Ga3Ge2 (R-3m)

Ga3Ge2 was built from Pb3Ge2 (R-3m; itself made from Pb by substitution) by replacing Pb by Sn, then replacing Sn by Ga.

Structure relaxed by rVV10 in a DFT program.

Computing times, on virtual CPUs of a shared Intel Xeon (Granite Rapids) server
Method | k-points | One run
rVV10 | 13×13×13 | 2.4 min on 1 CPU
r2SCAN+rVV10 | 13×13×13 | 1.7 min on 1 CPU
One run is the wall time to compute the 5-atom cell from scratch, at fixed geometry with those k-points, plus any analysis of its bands, orbitals and charges, which differs between methods.

The density of states is a broadened average over interpolated bands, and can be 20% or more from the value at the Fermi level itself. rVV10: This metal's shear constants change too much with the k-mesh or smearing to give. The geometry comes from the rVV10 functional, which tends to make lattice constants too large, by up to about 3%.

{"space_group": "R-3m (No. 166, hexagonal axes)", "abc_angstrom": [3.04, 3.04, 37.966], "angles": [90, 90, 120], "sites": [["Ge", "6c", 0, 0, 0.1008], ["Ga", "6c", 0, 0, 0.2995], ["Ga", "3b", 0, 0, 0.5]]}

In rVV10 it is unstable against its elements.

Formation energy (eV/atom): rVV10 gives 0.148
Volume per atom (Å³): rVV10 gives 20.26
Density of states at E_F (states/eV per atom): rVV10 gives 0.45

It has no band gap in rVV10, and the states at the Fermi level are mainly Ga p and Ge p.